Crystal record: TaTiSi2As2 (P4mm)

This crystal was modelled from TaVSi2As2 (P4mm) by replacing V by Ti.

The geometry is from r2SCAN (our DFT code, 500 eV cutoff) under symmetry constraints. Values from the hybrid HSE06 (our DFT code) follow a separate relaxation.

Computing times, on virtual CPUs of a shared AMD EPYC server
Method | k-points | One run
r2SCAN (our DFT code) | 10×10×5 | 46 s on 1 CPU
r2SCAN+SOC (our DFT code) | 10×10×5 | 1.8 min on 1 CPU
MS-PBEl (VASP) | 10×10×5 | not given
HSE06 (our DFT code) | 8×8×4 | 72 s on 2 CPUs
HISS (our DFT code) | 8×8×4 | 82 s on 2 CPUs
PBEsol+DMFT (w2dynamics) | 14×14×6 | not given
One run is the wall time to compute the 6-atom cell from scratch, at fixed geometry with those k-points, plus any analysis of its bands, orbitals and charges, which differs between methods. DMFT's k-points and times are for primitive cells, which can have fewer atoms, and one run covers its bands and all the iterations of its loop.

The plasma energy is the unscreened one, from the bands' slopes on the Fermi surface, which was sampled on a fine grid of its own, and not on the k-mesh. It is not the plasmon's energy, which is shifted by transitions between bands. Among metals that have been measured, Drude fits to optical data mostly come within 10% of such values for simple and noble metals. They are up to about 40% lower for transition metals and their compounds, and lower still for strongly correlated ones. The mean over directions is a root mean square, and can be far from the value in any one direction: here the values in the basal plane and along c differ by a factor of up to 2.0. Spin-orbit coupling can matter with Ta: in tests on metals with 5d elements, it lowered the plasma energy by 5% typically and 17% at most. The resistivity is only the part that phonons cause in a perfect, ordered crystal, by the Boltzmann equation with harmonic phonons and no thermal expansion. In tests, half of 74 compounds measured 1.1 to 2 times r2SCAN's value, or 1.2 to 2.1 times PBEsol's, in part from their defects. A quarter measured more, carbides often several times as much, and a few about a third less than was computed. Spin-orbit coupling is left out, and can matter with Ta: in tests with Ta, W, Re, Ir and Pt, leaving it out put the resistivity 4 to 36% low. The mean over directions is the inverse of the mean conductivity, and is near a polycrystal's value. HSE06 tends to make a metal's bands too wide and its moments too large, so a GGA is often nearer to measurement.

{"space_group": "P4mm (No. 99)", "abc_angstrom": [3.48, 3.48, 7.858], "angles": [90, 90, 90], "sites": [["Si", "2c", 0, 0.5, 0.7434], ["Ti", "1b", 0.5, 0.5, 0.4871], ["As", "1a", 0, 0, 0.3628], ["As", "1b", 0.5, 0.5, 0.1398], ["Ta", "1a", 0, 0, 0.0026]]}

Formation energy (eV/atom): r2SCAN gives −0.623, HSE06 gives −0.674
Volume per atom (Å³): r2SCAN gives 15.86, HSE06 gives 15.66
Resistivity from phonons at 300 K (mean over directions), in μΩ cm: r2SCAN gives 25.0
Drude plasma energy (mean over directions), in eV: r2SCAN gives 3.64

It has no band gap in r2SCAN, and the states at the Fermi level are mainly Ti d and Ta d. It has none in HSE06 or HISS either. Dynamical mean-field theory (PBEsol+DMFT in w2dynamics; U = 3.7 eV and J = 0.57 eV on Ti d; a static U of 2 eV on As p) describes the paramagnet at 600 K. Such results depend on U and J, and some true Mott insulators stay metals. The paramagnet is a Fermi liquid. It has a mass enhancement of 1.0 and no large unscreened d moment.

At 0 K, r2SCAN finds no imaginary vibration in a supercell of 192 atoms.